Relaxed structures: Al3NAs2

In Al3NAs2, every Al atom was replaced by Ga or In. Each began in the structure of Al3NAs2, and the atoms and the lattice relaxed within its symmetry.

Al3NAs2 (I-4m2), relaxed in PBE+D3(BJ) (CP2K):
{"group": "I-4m2", "cell": {"a": 3.738, "c": 15.202}, "sites": [["Al", "2a", 0, 0, 0], ["Al", "4e", 0, 0, 0.3029], ["As", "4f", 0, 0.5, 0.0981], ["N", "2d", 0, 0.5, 0.75]]}

Ga3NAs2 (I-4m2), relaxed in PBE+D3(BJ) (CP2K):
{"group": "I-4m2", "cell": {"a": 3.776, "c": 15.791}, "sites": [["As", "4f", 0, 0.5, 0.0943], ["Ga", "2a", 0, 0, 0], ["Ga", "4e", 0, 0, 0.3106], ["N", "2d", 0, 0.5, 0.75]]}

In3NAs2 (I-4m2), relaxed in PBE (GPAW):
{"group": "I-4m2", "cell": {"a": 4.107, "c": 17.237}, "sites": [["As", "4f", 0, 0.5, 0.0943], ["In", "2a", 0, 0, 0], ["In", "4e", 0, 0, 0.3109], ["N", "2d", 0, 0.5, 0.75]]}

In3NAs2 (I-4m2), relaxed in PBE+D3(BJ) (CP2K):
{"group": "I-4m2", "cell": {"a": 4.091, "c": 17.135}, "sites": [["As", "4f", 0, 0.5, 0.0943], ["In", "2a", 0, 0, 0], ["In", "4e", 0, 0, 0.3109], ["N", "2d", 0, 0.5, 0.75]]}

Ga3NAs2 (I-4m2), held on the lattice of Al3NAs2, relaxed in PBEsol (VASP):
{"group": "I-4m2", "cell": {"a": 3.741, "c": 15.171}, "sites": [["As", "4f", 0, 0.5, 0.095], ["Ga", "2a", 0, 0, 0], ["Ga", "4e", 0, 0, 0.309], ["N", "2d", 0, 0.5, 0.75]]}

Ga3NAs2 (I-4m2), held on the lattice of Al3NAs2, relaxed in r2SCAN (VASP):
{"group": "I-4m2", "cell": {"a": 3.726, "c": 15.312}, "sites": [["As", "4f", 0, 0.5, 0.0946], ["Ga", "2a", 0, 0, 0], ["Ga", "4e", 0, 0, 0.3101], ["N", "2d", 0, 0.5, 0.75]]}

Ga3NAs2 (I-4m2), held on the lattice of Al3NAs2, relaxed in PBE+D3(BJ) (CP2K):
{"group": "I-4m2", "cell": {"a": 3.738, "c": 15.202}, "sites": [["As", "4f", 0, 0.5, 0.0948], ["Ga", "2a", 0, 0, 0], ["Ga", "4e", 0, 0, 0.3095], ["N", "2d", 0, 0.5, 0.75]]}
